Relaxed structures: MgCdHgS3

The outermost plane of S on both faces of a (010) film of MgCdHgS3 was replaced by Se or Te. The film has 24 atoms in its cell. They relaxed, at the in-plane lattice that an earlier step gave it.

A (010) film of MgCdHgS3, about 8 Å thick ({100} on the underlying tetragonal axes), relaxed in PBEsol (our DFT code):
24
Lattice="4.1093 0 0 0 17.1527 0 0 0 19.1668" pbc="T T F"
S 0 9.949 6.307
S 0 15.524 6.314
S 0 4.381 6.371
Mg 2.055 14.5 6.938
Hg 2.055 3.222 7.052
Cd 2.055 8.821 7.053
Cd 0 17.004 8.304
Mg 0 5.651 8.438
Hg 0 11.345 8.371
S 2.055 1.285 8.607
S 2.055 6.983 8.686
S 2.055 12.827 8.678
S 0 4.251 10.488
S 0 15.559 10.48
S 0 9.861 10.56
Mg 2.055 14.228 10.729
Hg 2.055 2.769 10.796
Cd 2.055 8.428 10.863
Cd 0 0.244 12.113
Hg 0 11.798 12.115
Mg 0 5.924 12.229
S 2.055 12.957 12.796
S 2.055 1.372 12.859
S 2.055 6.948 12.853

A (010) film of MgCdHgS3, about 8 Å thick ({100} on the underlying tetragonal axes), relaxed in r2SCAN (VASP):
24
Lattice="4.1093 0 0 0 17.1527 0 0 0 19.1668" pbc="T T F"
S 0 9.983 6.229
S 0 4.421 6.342
S 0 15.477 6.282
Mg 2.055 14.458 6.88
Hg 2.055 3.219 7.016
Cd 2.055 8.815 6.976
Hg 0 11.342 8.335
Cd 0 16.977 8.286
Mg 0 5.665 8.422
S 2.055 1.285 8.602
S 2.055 6.989 8.65
S 2.055 12.862 8.684
S 0 4.285 10.483
S 0 15.565 10.517
S 0 9.861 10.565
Mg 2.055 14.241 10.745
Hg 2.055 2.766 10.832
Cd 2.055 8.4 10.88
Cd 0 0.238 12.191
Hg 0 11.795 12.151
Mg 0 5.882 12.287
S 2.055 12.997 12.825
S 2.055 1.407 12.938
S 2.055 6.901 12.885

A (010) film of MgCdHgS3, about 8 Å thick ({100} on the underlying tetragonal axes), with Se for the outermost S, relaxed in PBEsol (our DFT code):
24
Lattice="4.1093 0 0 0 17.1527 0 0 0 19.5538" pbc="T T F"
Se 0 10.008 6.332
Se 0 15.564 6.304
Se 0 4.473 6.366
Mg 2.055 14.414 7.128
Hg 2.055 3.182 7.208
Cd 2.055 8.768 7.236
Cd 0 17.006 8.45
Mg 0 5.67 8.624
Hg 0 11.312 8.578
S 2.055 1.291 8.79
S 2.055 6.997 8.927
S 2.055 12.809 8.918
S 0 4.233 10.636
S 0 15.574 10.627
S 0 9.867 10.763
Mg 2.055 14.246 10.93
Hg 2.055 2.736 10.976
Cd 2.055 8.429 11.103
Cd 0 0.191 12.318
Hg 0 11.758 12.346
Mg 0 5.837 12.426
Se 2.055 1.432 13.222
Se 2.055 6.987 13.25
Se 2.055 13.049 13.188

A (010) film of MgCdHgS3, about 8 Å thick ({100} on the underlying tetragonal axes), with Se for the outermost S, relaxed in r2SCAN (VASP):
24
Lattice="4.1093 0 0 0 17.1527 0 0 0 19.5538" pbc="T T F"
Se 0 10.015 6.255
Se 0 15.532 6.266
Se 0 4.526 6.354
Mg 2.055 14.383 7.059
Hg 2.055 3.191 7.178
Cd 2.055 8.739 7.161
Cd 0 16.99 8.425
Hg 0 11.299 8.528
Mg 0 5.679 8.634
S 2.055 1.299 8.789
S 2.055 6.999 8.909
S 2.055 12.84 8.896
S 0 15.575 10.645
S 0 4.264 10.658
S 0 9.876 10.765
Mg 2.055 14.255 10.92
Hg 2.055 2.723 11.026
Cd 2.055 8.414 11.129
Cd 0 0.163 12.393
Hg 0 11.767 12.376
Mg 0 5.807 12.495
Se 2.055 13.102 13.199
Se 2.055 1.439 13.298
Se 2.055 6.955 13.288

A (010) film of MgCdHgS3, about 8 Å thick ({100} on the underlying tetragonal axes), with Te for the outermost S, relaxed in PBEsol (our DFT code):
24
Lattice="4.1093 0 0 0 17.1527 0 0 0 19.5538" pbc="T T F"
Te 0 15.708 5.935
Te 0 9.823 6.101
Te 0 4.749 6.209
Mg 2.055 14.358 7.027
Hg 2.055 3.265 7.217
Cd 2.055 8.457 7.258
Cd 0 17.131 8.287
Hg 0 11.214 8.456
S 2.055 1.387 8.787
Mg 0 5.68 8.822
S 2.055 12.743 8.797
S 2.055 6.978 9.196
S 0 15.555 10.357
Mg 2.055 14.256 10.732
S 0 4.167 10.757
S 0 9.963 10.767
Hg 2.055 2.638 11.098
Cd 2.055 8.555 11.267
Hg 0 11.841 12.336
Cd 0 17.034 12.295
Mg 0 5.782 12.527
Te 2.055 13.325 13.345
Te 2.055 1.246 13.452
Te 2.055 7.131 13.619

A (010) film of MgCdHgS3, about 8 Å thick ({100} on the underlying tetragonal axes), with Te for the outermost S, relaxed in r2SCAN (VASP):
24
Lattice="4.1093 0 0 0 17.1527 0 0 0 19.5538" pbc="T T F"
Te 0 15.671 5.902
Te 0 9.869 6.011
Te 0 4.782 6.185
Mg 2.055 14.307 6.964
Cd 2.055 8.443 7.149
Hg 2.055 3.265 7.187
Cd 0 17.103 8.275
Hg 0 11.193 8.419
S 2.055 1.387 8.786
Mg 0 5.698 8.82
S 2.055 12.776 8.794
S 2.055 6.998 9.14
S 0 15.574 10.414
Mg 2.055 14.275 10.733
S 0 4.2 10.759
S 0 9.964 10.768
Hg 2.055 2.617 11.135
Cd 2.055 8.526 11.279
Hg 0 11.841 12.367
Cd 0 17.019 12.405
Mg 0 5.73 12.59
Te 2.055 13.358 13.369
Te 2.055 1.293 13.543
Te 2.055 7.095 13.652
